Ti3Ag2NiGaAl2 (Amm2)

Ti3Ag2NiGaAl2 was modelled from Ti3Rh2NiGaAl2 (Amm2) by replacing Rh by Ag.

We optimised the atoms and lattice with plane-wave r2SCAN, keeping the symmetry. For comparison we relaxed it with the hybrid HSE06, PBEsol and the machine-learned potential SevenNet-0.

Computing times, on virtual CPUs of a shared AMD EPYC server
Method | k-points | One run
r2SCAN | 12×6×6 | 1.7 min on 1 CPU
PBEsol | 12×6×6 | 81 s on 1 CPU
r2SCAN+rVV10 | 12×6×6 | 72 s on 1 CPU
HSE06 | 11×6×6 | 83 s on 8 CPUs
HSE12s | 11×6×6 | 86 s on 8 CPUs
SevenNet-0 | n/a | under 1 s on 1 CPU
One run is the wall time to compute the 9-atom cell from scratch, at fixed geometry with those k-points, plus any analysis of its bands, orbitals and charges, which differs between methods.

The properties listed below are for a state with no moment on Ni. HSE06 tends to make a metal's bands too wide and its moments too large, so a GGA is often nearer to measurement. The density of states is a broadened average over interpolated bands, and can be 20% or more from the value at the Fermi level itself.

data_Ti3Ag2NiGaAl2
_symmetry_space_group_name_H-M 'Amm2'
_symmetry_Int_Tables_number 38
_cell_length_a 3.033
_cell_length_b 12.612
_cell_length_c 7.313
_cell_angle_alpha 90
_cell_angle_beta 90
_cell_angle_gamma 90
loop_
_atom_site_label
_atom_site_fract_x
_atom_site_fract_y
_atom_site_fract_z
Al1 0.5 0.3695 0.2435
Ti1 0 0 0.9824
Ti2 0 0.1808 0.4228
Ni1 0 0 0.6046
Ga1 0.5 0 0.3364
Ag1 0.5 0.1699 0.1065

Formation energy (eV/atom): r2SCAN gives −0.284, HSE06 gives −0.277, PBEsol gives −0.307, SevenNet-0 gives −0.305
Volume per atom (Å³): r2SCAN gives 15.54, HSE06 gives 15.55, PBEsol gives 15.28, SevenNet-0 gives 15.71
Bulk modulus (GPa): PBEsol gives 132, SevenNet-0 gives 119
Density of states at E_F (states/eV per atom): r2SCAN gives 0.65, HSE06 gives 0.40, PBEsol gives 0.77
Shear modulus (GPa): PBEsol gives 54, SevenNet-0 gives 26
Debye temperature from elasticity (K): PBEsol gives 386, SevenNet-0 gives 274
Highest phonon at Γ (cm⁻¹): PBEsol gives 318, SevenNet-0 gives 299

It has no band gap in r2SCAN, and the states at the Fermi level are mainly Ti d. It has none in HSE06 or HSE12s either.

At 0 K, PBEsol finds an imaginary vibration in a supercell of 144 atoms, which may only come from too few k-points.